Relaxed structures from a DFT study of C on O's site in HfO2 (Pca21)

They can include metastable forms and reference structures, such as a clean host or a free molecule. Learned potentials proposed many of the starting structures, and made any amorphous part.

A periodic cell (CHf64O127, charge +2), relaxed in r2SCAN:
192
Lattice="0 10.0601 10.1175 0 10.0601 -10.1175 -10.4923 10.0601 0" pbc="T T T"
O -9.08 19.942 -8.852
O -1.211 10.255 -8.849
O -3.831 14.902 -8.844
O -6.458 15.279 -8.849
O -7.169 17.949 -8.31
O -1.872 12.944 -8.24
Hf -0.165 8.872 -7.597
Hf -2.783 11.237 -7.586
Hf -5.428 13.921 -7.584
Hf -8.053 16.258 -7.603
O -1.351 10.332 -6.305
O -4.086 14.919 -6.308
O -6.687 15.266 -6.323
O -9.26 19.852 -6.329
O -0.718 7.89 -5.784
O -3.228 12.26 -5.769
O -5.941 12.908 -5.775
O -8.579 17.239 -5.775
O -3.343 17.268 -5.768
O -5.958 17.934 -5.791
O -8.432 22.059 -5.657
O -0.247 13.241 -5.567
Hf -2.433 8.894 -5.056
Hf -10.326 16.257 -5.054
Hf -7.683 18.922 -5.07
Hf -5.069 11.243 -5.045
Hf -7.706 13.912 -5.05
Hf -2.536 13.995 -5.027
Hf -5.108 16.273 -5.047
Hf -10.24 21.208 -5.015
O -9.304 24.743 -4.183
O -1.213 5.212 -3.79
O -3.832 9.869 -3.797
O -6.462 10.236 -3.827
O -1.2 10.227 -3.789
O -9.087 14.888 -3.776
O -3.866 14.901 -3.782
O -6.469 15.27 -3.784
O -1.294 15.278 -3.76
O -9.091 19.897 -3.799
O -3.825 19.924 -3.784
O -6.456 20.293 -3.798
O -1.929 7.882 -3.255
O -4.55 12.232 -3.251
O -1.93 12.883 -3.302
O -1.87 17.907 -3.303
O -7.169 12.905 -3.244
O -9.798 17.246 -3.235
O -4.54 17.268 -3.24
O -7.165 17.935 -3.246
O -9.795 22.234 -3.186
O -7.152 22.963 -3.179
Hf -0.172 3.858 -2.506
Hf -2.799 6.2 -2.529
Hf -5.414 8.899 -2.531
Hf -0.183 8.868 -2.518
Hf -8.054 11.229 -2.524
Hf -2.803 11.218 -2.527
Hf -0.256 13.843 -2.516
Hf -5.447 13.909 -2.505
Hf -8.046 16.262 -2.513
Hf -2.819 16.278 -2.505
Hf -5.42 18.946 -2.516
Hf -8.044 21.267 -2.513
O -9.269 24.963 -1.45
O -1.421 5.218 -1.269
O -4.043 9.876 -1.27
O -1.42 10.242 -1.27
O -6.659 10.251 -1.28
O -4.056 14.912 -1.259
O -6.68 15.27 -1.253
O -1.43 15.256 -1.256
O -9.278 19.919 -1.267
O -4.032 19.936 -1.259
O -6.652 20.316 -1.263
O -9.291 14.899 -1.192
O -0.703 2.866 -0.678
O -3.338 7.209 -0.729
O -5.967 7.881 -0.741
O -0.714 7.887 -0.716
O -8.578 12.233 -0.698
O -3.338 12.244 -0.739
O -5.975 12.928 -0.693
O -0.721 12.911 -0.72
O -8.573 17.268 -0.702
O -3.33 17.274 -0.716
O -0.708 17.931 -0.723
O -5.96 17.951 -0.72
O -8.567 22.282 -0.703
O -3.308 22.291 -0.697
O -5.926 22.984 -0.695
O -8.553 27.313 -0.715
Hf -2.454 3.874 0.004
Hf -5.076 6.208 0.005
Hf -7.691 8.902 0.009
Hf -2.468 8.892 0.001
Hf -10.312 11.24 0.025
Hf -5.073 11.242 0
Hf -7.703 13.913 0.043
Hf -2.476 13.923 0.023
Hf -10.321 16.306 0.017
Hf -5.083 16.273 0.005
Hf -2.448 18.95 0.013
Hf -7.697 18.968 -0.012
Hf -10.313 21.291 0.002
Hf -5.057 21.296 0.015
Hf -7.678 23.958 -0.003
Hf -10.327 26.294 -0.035
O -1.214 5.248 1.246
O -6.458 10.247 1.25
O -1.219 10.264 1.249
O -9.087 24.956 1.193
O -3.84 9.88 1.258
O -3.839 14.915 1.274
O -6.457 15.295 1.267
O -1.21 15.29 1.26
O -9.076 19.943 1.258
O -3.829 19.934 1.269
O -6.444 20.311 1.263
O -9.073 14.912 1.438
O -4.553 7.207 1.797
O -1.922 7.898 1.796
O -4.532 12.246 1.789
O -7.164 12.906 1.837
O -1.924 12.928 1.813
O -9.774 17.284 1.82
O -4.55 17.276 1.807
O -7.156 17.974 1.796
O -1.93 17.963 1.829
O -9.793 22.291 1.817
O -4.515 22.299 1.828
O -7.161 22.975 1.807
O -9.793 27.317 1.78
O -9.785 12.245 1.881
Hf -0.185 3.914 2.473
Hf -2.829 6.234 2.528
Hf -5.421 8.891 2.521
Hf -0.184 8.92 2.504
Hf -8.021 11.205 2.547
Hf -2.794 11.246 2.528
Hf -5.414 13.922 2.515
Hf -0.183 13.916 2.531
Hf -2.808 16.279 2.55
Hf -7.985 16.361 2.545
Hf -5.397 18.97 2.533
Hf -8.04 21.297 2.537
O -1.508 5.212 3.775
O -4.015 9.855 3.788
O -6.618 10.208 3.774
O -1.402 10.282 3.781
O -4.075 14.918 3.801
O -6.748 15.201 3.788
O -1.437 15.277 3.797
O -9.275 19.903 3.795
O -4.016 19.957 3.796
O -6.658 20.287 3.789
O -9.296 24.958 3.775
O -0.75 7.946 4.282
O -3.307 12.217 4.35
O -5.871 12.858 4.304
O -6.022 17.89 4.291
O -8.571 22.278 4.347
O -0.7 12.926 4.351
O -8.653 17.139 4.354
O -3.363 17.284 4.351
C -9.668 14.314 4.554
Hf -2.463 8.913 5.044
Hf -7.717 18.93 5.042
Hf -0.016 6.315 5.134
Hf -5.041 11.184 5.071
Hf -7.55 13.737 5.071
Hf -2.45 13.908 5.075
Hf -5.096 16.259 5.081
Hf -10.324 21.296 5.064
O -1.212 10.241 6.323
O -3.85 14.897 6.327
O -6.509 15.262 6.338
O -9.087 19.904 6.326
O -4.535 12.226 6.88
O -1.912 12.921 6.891
O -9.769 17.197 6.912
O -4.566 17.256 6.867
O -7.169 17.966 6.852
O -9.795 22.28 6.885
Hf -0.172 8.889 7.602
Hf -2.788 11.237 7.604
Hf -5.398 13.911 7.616
Hf -7.984 16.33 7.649
O -1.401 10.235 8.85
O -4.027 14.899 8.864
O -6.641 15.282 8.868
O -9.283 19.927 8.862

A periodic cell (CHf64O127, charge +4), relaxed in r2SCAN:
192
Lattice="0 10.0601 10.1175 0 10.0601 -10.1175 -10.4923 10.0601 0" pbc="T T T"
O -1.2 10.252 -8.843
O -3.842 14.917 -8.843
O -6.467 15.3 -8.828
O -9.081 19.939 -8.844
O -1.944 12.924 -8.315
O -7.139 17.968 -8.32
Hf -0.169 8.873 -7.571
Hf -2.8 11.232 -7.579
Hf -5.413 13.936 -7.575
Hf -8.052 16.271 -7.613
O -1.402 10.283 -6.287
O -4.013 14.922 -6.315
O -6.654 15.307 -6.316
O -9.259 20.03 -6.313
O -0.701 7.92 -5.756
O -3.248 12.263 -5.764
O -5.931 12.938 -5.774
O -8.58 17.296 -5.807
O -3.31 17.273 -5.792
O -5.93 17.978 -5.776
O -8.765 22.6 -5.785
O -0.518 12.96 -5.651
Hf -5.069 11.267 -5.052
Hf -7.687 13.932 -5.058
Hf -10.317 16.267 -5.064
Hf -5.065 16.283 -5.051
Hf -7.669 18.932 -5.058
Hf -2.462 8.88 -5.046
Hf -2.475 13.971 -5.032
Hf -10.362 21.127 -4.949
O -1.199 5.222 -3.804
O -3.835 9.885 -3.792
O -1.223 10.2 -3.751
O -6.47 10.271 -3.835
O -9.072 14.905 -3.795
O -3.814 14.913 -3.79
O -6.434 15.29 -3.789
O -9.078 19.914 -3.795
O -3.805 19.919 -3.783
O -6.449 20.312 -3.784
O -1.204 15.211 -3.727
O -1.705 17.779 -3.442
O -1.919 7.877 -3.254
O -1.924 12.867 -3.269
O -4.477 17.291 -3.256
O -7.14 17.939 -3.263
O -4.551 12.239 -3.24
O -7.169 12.93 -3.245
O -9.781 17.256 -3.245
O -9.771 22.261 -3.221
O -7.116 22.968 -3.158
Hf -5.409 8.94 -2.574
Hf -0.164 3.872 -2.523
Hf -2.79 6.215 -2.528
Hf -0.185 8.835 -2.485
Hf -8.04 11.247 -2.541
Hf -2.822 11.227 -2.5
Hf -5.436 13.921 -2.514
Hf -8.029 16.266 -2.525
Hf -2.789 16.259 -2.505
Hf -5.405 18.943 -2.515
Hf -8.042 21.258 -2.485
Hf -0.238 13.811 -2.443
O -9.22 25.03 -1.529
O -1.413 5.226 -1.292
O -6.638 10.243 -1.274
O -1.426 10.251 -1.252
O -4.042 14.914 -1.264
O -6.668 15.286 -1.256
O -9.28 19.932 -1.267
O -4.015 19.931 -1.258
O -6.645 20.316 -1.26
O -4.065 9.87 -1.25
O -9.279 14.902 -1.216
O -1.425 15.25 -1.232
O -6.14 7.726 -0.933
O -0.726 17.921 -0.763
O -0.7 2.886 -0.676
O -3.38 7.24 -0.734
O -0.736 7.889 -0.715
O -8.565 12.224 -0.712
O -3.342 12.245 -0.717
O -5.973 12.941 -0.703
O -0.724 12.917 -0.687
O -8.578 17.288 -0.736
O -3.32 17.281 -0.741
O -5.955 17.956 -0.731
O -8.588 22.3 -0.721
O -3.323 22.308 -0.736
O -5.918 22.959 -0.669
O -8.62 27.363 -0.556
Hf -2.473 3.882 -0.029
Hf -5.06 6.208 0.036
Hf -2.483 8.907 0.017
Hf -7.692 8.962 0.038
Hf -10.321 11.241 -0.011
Hf -5.072 11.268 0.006
Hf -7.704 13.924 0.018
Hf -2.491 13.929 0.042
Hf -10.31 16.31 -0.009
Hf -5.079 16.284 -0.005
Hf -2.442 18.948 0.02
Hf -7.694 18.974 -0.018
Hf -10.322 21.282 0.023
Hf -5.049 21.277 0.027
Hf -7.678 23.936 0.026
Hf -10.362 26.295 -0.019
O -1.264 5.301 1.202
O -9.103 24.963 1.17
O -3.855 9.902 1.272
O -6.477 10.275 1.261
O -1.229 10.281 1.259
O -3.858 14.918 1.274
O -6.465 15.312 1.268
O -1.23 15.296 1.273
O -3.821 19.936 1.271
O -9.076 19.96 1.251
O -6.449 20.32 1.261
O -9.092 14.937 1.398
O -4.531 7.245 1.787
O -1.924 7.919 1.806
O -9.782 12.232 1.778
O -4.548 12.266 1.804
O -7.168 12.93 1.816
O -1.932 12.943 1.828
O -9.765 17.317 1.768
O -4.538 17.29 1.788
O -7.152 17.992 1.779
O -1.914 17.965 1.828
O -9.792 22.306 1.816
O -4.533 22.294 1.838
O -7.161 22.994 1.825
O -9.816 27.312 1.824
Hf -0.248 3.871 2.31
Hf -2.783 6.232 2.536
Hf -5.418 8.902 2.542
Hf -0.178 8.933 2.488
Hf -8.039 11.237 2.477
Hf -2.804 11.268 2.539
Hf -5.426 13.947 2.511
Hf -0.185 13.925 2.538
Hf -2.808 16.276 2.535
Hf -7.994 16.394 2.505
Hf -5.395 18.982 2.523
Hf -8.041 21.311 2.542
O -1.327 5.204 3.781
O -4.029 9.873 3.798
O -6.684 10.298 3.801
O -1.414 10.299 3.789
O -4.086 14.928 3.808
O -6.747 15.243 3.802
O -1.433 15.297 3.799
O -9.281 19.924 3.785
O -4.036 19.955 3.804
O -6.661 20.303 3.782
O -9.275 24.979 3.762
C -9.744 13.629 4.246
O -0.731 7.962 4.256
O -5.952 12.859 4.33
O -8.699 17.127 4.317
O -3.354 17.288 4.329
O -6.026 17.899 4.258
O -3.338 12.245 4.353
O -0.701 12.939 4.352
O -8.571 22.295 4.353
Hf -2.45 8.927 5.025
Hf -7.72 18.94 5.009
Hf -5.033 11.191 5.086
Hf -2.447 13.927 5.077
Hf -5.062 16.316 5.079
Hf -10.322 21.309 5.065
Hf -7.376 13.901 5.233
Hf -0.023 6.45 5.275
O -9.413 14.527 5.298
O -1.21 10.218 6.33
O -3.833 14.909 6.347
O -9.085 19.902 6.319
O -6.455 15.3 6.408
O -4.529 17.3 6.829
O -7.122 17.997 6.761
O -4.526 12.224 6.876
O -1.902 12.921 6.882
O -9.794 22.277 6.891
O -9.629 17.188 6.955
Hf -0.145 8.904 7.608
Hf -2.778 11.24 7.598
Hf -5.336 13.885 7.688
Hf -7.793 16.532 7.924
O -1.386 10.23 8.842
O -4.009 14.921 8.886
O -6.595 15.213 8.929
O -9.257 19.915 8.859

A periodic cell (CHf64O127, charge -1, atomic moments summing to 0.7 μB), relaxed in r2SCAN:
192
Lattice="0 10.0601 10.1175 0 10.0601 -10.1175 -10.4923 10.0601 0" pbc="T T T"
O -1.204 10.24 -8.856
O -3.842 14.9 -8.854
O -6.455 15.282 -8.853
O -9.069 19.931 -8.848
O -1.969 12.896 -8.33
O -7.163 17.946 -8.304
Hf -0.17 8.886 -7.584
Hf -2.801 11.226 -7.58
Hf -5.423 13.916 -7.584
Hf -8.04 16.265 -7.582
O -1.42 10.232 -6.33
O -4.064 14.908 -6.324
O -6.669 15.278 -6.323
O -9.286 19.907 -6.324
O -0.705 7.881 -5.778
O -3.346 12.233 -5.781
O -5.956 12.92 -5.771
O -0.742 12.875 -5.773
O -8.571 17.26 -5.772
O -3.338 17.273 -5.777
O -5.955 17.943 -5.779
O -8.518 22.195 -5.697
Hf -2.445 8.889 -5.053
Hf -5.073 11.236 -5.054
Hf -7.695 13.92 -5.052
Hf -2.454 13.91 -5.053
Hf -10.317 16.265 -5.053
Hf -5.076 16.267 -5.056
Hf -7.697 18.95 -5.054
Hf -10.302 21.297 -5.051
O -1.203 5.216 -3.796
O -3.826 9.876 -3.793
O -1.206 10.244 -3.794
O -6.445 10.264 -3.78
O -9.075 14.904 -3.791
O -3.834 14.905 -3.793
O -6.451 15.279 -3.794
O -1.21 15.276 -3.802
O -9.076 19.913 -3.782
O -3.827 19.934 -3.794
O -6.447 20.305 -3.794
O -9.082 24.947 -3.794
O -1.911 17.947 -3.253
O -1.915 7.885 -3.248
O -4.537 12.239 -3.247
O -7.163 12.923 -3.242
O -1.92 12.919 -3.236
O -9.787 17.26 -3.246
O -4.537 17.266 -3.246
O -7.157 17.942 -3.25
O -9.796 22.278 -3.227
O -7.154 22.974 -3.198
Hf -0.173 3.861 -2.518
Hf -2.795 6.206 -2.522
Hf -5.418 8.888 -2.522
Hf -0.168 8.888 -2.525
Hf -8.041 11.245 -2.514
Hf -2.793 11.236 -2.523
Hf -5.419 13.918 -2.522
Hf -0.165 13.923 -2.542
Hf -8.042 16.266 -2.523
Hf -2.79 16.263 -2.531
Hf -5.42 18.944 -2.522
Hf -8.044 21.295 -2.525
O -1.418 5.213 -1.272
O -4.04 9.877 -1.263
O -6.664 10.25 -1.258
O -1.416 10.249 -1.264
O -9.284 14.907 -1.259
O -4.036 14.904 -1.266
O -6.661 15.279 -1.266
O -1.41 15.281 -1.271
O -9.292 19.934 -1.256
O -4.041 19.934 -1.266
O -6.664 20.304 -1.26
O -9.283 24.966 -1.268
O -0.705 2.859 -0.71
O -3.328 7.205 -0.715
O -5.948 7.892 -0.713
O -0.711 7.886 -0.723
O -8.572 12.24 -0.709
O -3.324 12.236 -0.716
O -5.949 12.917 -0.717
O -0.7 12.924 -0.715
O -8.571 17.271 -0.733
O -3.324 17.266 -0.721
O -5.948 17.947 -0.713
O -0.701 17.948 -0.719
O -8.569 22.294 -0.71
O -3.336 22.296 -0.728
O -5.945 22.984 -0.7
O -8.57 27.324 -0.715
Hf -2.457 3.857 0.004
Hf -5.077 6.205 0.003
Hf -7.695 8.889 0.01
Hf -2.448 8.886 0.008
Hf -10.315 11.239 0.018
Hf -5.072 11.236 0.008
Hf -7.692 13.926 0.022
Hf -2.44 13.918 -0.002
Hf -10.314 16.273 0.016
Hf -5.071 16.264 0.006
Hf -7.699 18.94 0.022
Hf -2.447 18.947 0.003
Hf -10.314 21.3 0.003
Hf -5.076 21.294 0.01
Hf -7.695 23.98 0.003
Hf -10.314 26.327 0
O -1.228 5.239 1.254
O -3.825 9.876 1.266
O -6.445 10.246 1.267
O -1.201 10.251 1.264
O -9.083 14.912 1.266
O -3.818 14.908 1.26
O -6.441 15.264 1.256
O -1.199 15.279 1.26
O -3.828 19.93 1.261
O -9.069 19.952 1.267
O -6.451 20.313 1.269
O -9.074 24.967 1.261
O -4.545 7.204 1.807
O -1.921 7.895 1.812
O -9.786 12.216 1.826
O -4.525 12.237 1.805
O -7.15 12.912 1.816
O -1.913 12.921 1.812
O -9.769 17.305 1.772
O -4.533 17.261 1.815
O -1.913 17.944 1.804
O -7.149 17.965 1.825
O -9.787 22.302 1.812
O -4.561 22.284 1.819
O -7.172 22.987 1.816
O -9.785 27.322 1.812
Hf -0.194 3.857 2.528
Hf -2.801 6.204 2.531
Hf -5.417 8.886 2.534
Hf -0.164 8.89 2.532
Hf -2.789 11.237 2.536
Hf -5.396 13.93 2.524
Hf -0.166 13.922 2.532
Hf -2.781 16.264 2.531
Hf -5.42 18.942 2.542
Hf -8.043 21.304 2.537
Hf -8.041 11.244 2.556
Hf -8.053 16.256 2.608
O -1.479 5.202 3.794
O -4.036 9.874 3.792
O -6.648 10.233 3.791
O -1.416 10.258 3.796
C -9.237 14.819 3.8
O -3.991 14.888 3.791
O -6.545 15.327 3.788
O -1.4 15.283 3.791
O -4.039 19.932 3.801
O -9.293 19.963 3.793
O -6.659 20.324 3.797
O -9.282 24.965 3.793
O -0.72 7.893 4.317
O -3.317 12.228 4.347
O -5.926 12.91 4.315
O -0.701 12.924 4.339
O -3.319 17.264 4.335
O -8.586 17.356 4.333
O -8.575 22.304 4.347
O -5.936 17.97 4.363
Hf -7.648 13.923 5.03
Hf -10.32 16.269 5.03
Hf -2.448 8.889 5.058
Hf -5.067 11.231 5.062
Hf -2.442 13.919 5.062
Hf -5.052 16.267 5.056
Hf -7.685 18.976 5.075
Hf -10.321 21.304 5.067
O -1.2 10.245 6.323
O -3.825 14.907 6.322
O -6.448 15.283 6.322
O -9.073 19.947 6.329
O -4.537 12.237 6.866
O -1.913 12.915 6.873
O -9.774 17.271 6.88
O -4.536 17.269 6.879
O -7.159 17.955 6.878
O -9.786 22.3 6.879
Hf -0.166 8.884 7.595
Hf -2.794 11.235 7.592
Hf -5.424 13.916 7.596
Hf -8.045 16.262 7.578
O -1.419 10.248 8.852
O -4.042 14.909 8.853
O -6.663 15.282 8.853
O -9.286 19.938 8.858

A periodic cell (CHf64O127, charge +1, atomic moments summing to 0.7 μB), relaxed in r2SCAN:
192
Lattice="0 10.0601 10.1175 0 10.0601 -10.1175 -10.4923 10.0601 0" pbc="T T T"
O -1.206 10.252 -8.848
O -3.836 14.91 -8.842
O -6.458 15.283 -8.85
O -9.076 19.939 -8.846
O -1.908 12.931 -8.27
O -7.166 17.952 -8.305
Hf -0.169 8.876 -7.587
Hf -2.797 11.235 -7.571
Hf -5.424 13.927 -7.578
Hf -8.052 16.263 -7.607
O -1.414 10.248 -6.32
O -4.064 14.913 -6.312
O -6.674 15.286 -6.324
O -9.287 19.905 -6.323
O -0.714 7.881 -5.777
O -3.342 12.235 -5.772
O -5.965 12.923 -5.776
O -8.581 17.262 -5.789
O -3.337 17.282 -5.769
O -5.957 17.949 -5.77
O -0.717 12.912 -5.742
O -8.511 22.189 -5.712
Hf -2.446 8.892 -5.05
Hf -10.32 16.263 -5.052
Hf -7.702 18.938 -5.053
Hf -10.312 21.277 -5.052
Hf -5.087 11.245 -5.049
Hf -7.701 13.93 -5.047
Hf -2.492 13.917 -5.045
Hf -5.087 16.272 -5.045
O -1.211 5.224 -3.782
O -3.844 9.867 -3.792
O -1.21 10.244 -3.792
O -6.468 10.264 -3.793
O -9.086 14.903 -3.774
O -3.85 14.905 -3.781
O -6.462 15.284 -3.784
O -9.085 19.924 -3.785
O -3.826 19.932 -3.773
O -6.454 20.306 -3.785
O -1.247 15.249 -3.748
O -1.858 17.89 -3.326
O -1.925 7.891 -3.24
O -4.565 12.229 -3.235
O -7.175 12.924 -3.239
O -1.967 12.89 -3.246
O -9.792 17.264 -3.243
O -4.536 17.276 -3.236
O -7.168 17.944 -3.236
O -9.792 22.297 -3.236
O -7.154 22.978 -3.207
Hf -0.175 3.868 -2.498
Hf -2.795 6.207 -2.514
Hf -5.415 8.904 -2.525
Hf -0.178 8.881 -2.519
Hf -8.052 11.247 -2.51
Hf -2.821 11.21 -2.517
Hf -0.275 13.835 -2.497
Hf -5.441 13.916 -2.506
Hf -8.051 16.27 -2.503
Hf -2.817 16.267 -2.514
Hf -5.428 18.948 -2.507
Hf -8.049 21.282 -2.521
O -9.275 24.972 -1.496
O -4.047 9.877 -1.258
O -1.42 10.248 -1.264
O -6.663 10.256 -1.261
O -4.058 14.913 -1.252
O -6.68 15.28 -1.25
O -9.287 19.934 -1.259
O -4.044 19.942 -1.253
O -6.671 20.314 -1.254
O -1.421 5.223 -1.244
O -9.295 14.905 -1.19
O -1.439 15.265 -1.243
O -0.712 2.856 -0.698
O -3.334 7.212 -0.712
O -5.96 7.89 -0.725
O -0.708 7.889 -0.704
O -8.573 12.24 -0.688
O -3.339 12.241 -0.722
O -5.973 12.933 -0.687
O -0.728 12.916 -0.713
O -8.582 17.272 -0.701
O -3.334 17.28 -0.723
O -0.71 17.937 -0.727
O -5.962 17.957 -0.706
O -8.587 22.304 -0.722
O -3.322 22.299 -0.699
O -5.936 22.982 -0.705
O -8.55 27.312 -0.718
Hf -2.444 3.866 0.028
Hf -5.073 6.215 0.014
Hf -7.694 8.904 0.014
Hf -2.459 8.891 0.011
Hf -10.313 11.248 0.031
Hf -5.079 11.246 0.01
Hf -2.481 13.923 0.024
Hf -5.088 16.278 0.01
Hf -7.701 18.95 0.018
Hf -2.454 18.953 0.017
Hf -10.314 21.291 0.005
Hf -5.069 21.293 0.023
Hf -7.675 23.963 -0.011
Hf -10.325 26.307 -0.045
Hf -7.709 13.933 0.061
Hf -10.324 16.29 0.056
O -9.086 24.963 1.174
O -1.211 5.228 1.297
O -3.839 9.88 1.27
O -6.458 10.253 1.267
O -1.218 10.274 1.254
O -3.83 14.925 1.271
O -6.451 15.286 1.265
O -1.204 15.292 1.26
O -3.829 19.939 1.274
O -9.078 19.956 1.264
O -6.451 20.302 1.275
O -9.079 14.915 1.429
O -4.548 7.211 1.813
O -1.92 7.902 1.806
O -4.521 12.254 1.788
O -1.922 12.938 1.82
O -9.782 17.299 1.831
O -4.541 17.272 1.818
O -7.17 17.946 1.836
O -1.922 17.958 1.816
O -9.792 22.305 1.809
O -4.538 22.301 1.822
O -7.165 22.984 1.796
O -9.792 27.32 1.774
O -9.784 12.244 1.855
O -7.152 12.925 1.857
Hf -2.815 6.224 2.537
Hf -5.428 8.89 2.537
Hf -0.176 8.937 2.509
Hf -8.036 11.227 2.547
Hf -2.796 11.254 2.531
Hf -5.379 13.947 2.498
Hf -0.176 13.928 2.528
Hf -2.784 16.277 2.546
Hf -5.416 18.95 2.548
Hf -8.045 21.314 2.543
Hf -0.199 3.859 2.599
Hf -8.042 16.313 2.634
O -1.485 5.24 3.829
O -4.027 9.867 3.796
O -6.647 10.23 3.796
O -1.413 10.304 3.786
O -4.007 14.897 3.799
O -6.581 15.281 3.795
O -1.407 15.29 3.799
O -4.042 19.937 3.803
O -9.289 19.959 3.794
O -6.663 20.32 3.796
O -9.281 24.97 3.768
C -9.273 14.82 4.248
O -0.751 7.994 4.284
O -5.84 12.861 4.284
O -0.694 12.943 4.348
O -3.341 17.273 4.345
O -5.979 17.944 4.349
O -8.578 22.305 4.349
O -3.296 12.214 4.364
O -8.636 17.303 4.374
Hf -2.472 8.932 5.047
Hf -7.479 13.774 5.023
Hf -0.043 6.369 5.135
Hf -5.038 11.189 5.082
Hf -2.442 13.918 5.071
Hf -5.06 16.27 5.069
Hf -7.707 18.981 5.06
Hf -10.329 21.315 5.072
O -9.19 14.84 5.703
O -1.218 10.248 6.328
O -3.839 14.907 6.332
O -6.482 15.274 6.338
O -9.094 19.927 6.334
O -4.537 12.237 6.879
O -1.913 12.927 6.889
O -9.77 17.216 6.924
O -4.555 17.264 6.884
O -7.168 17.987 6.877
O -9.795 22.297 6.892
Hf -0.175 8.901 7.605
Hf -2.792 11.252 7.614
Hf -5.396 13.924 7.619
Hf -7.982 16.337 7.624
O -1.413 10.234 8.851
O -4.033 14.909 8.869
O -6.647 15.29 8.866
O -9.287 19.934 8.867
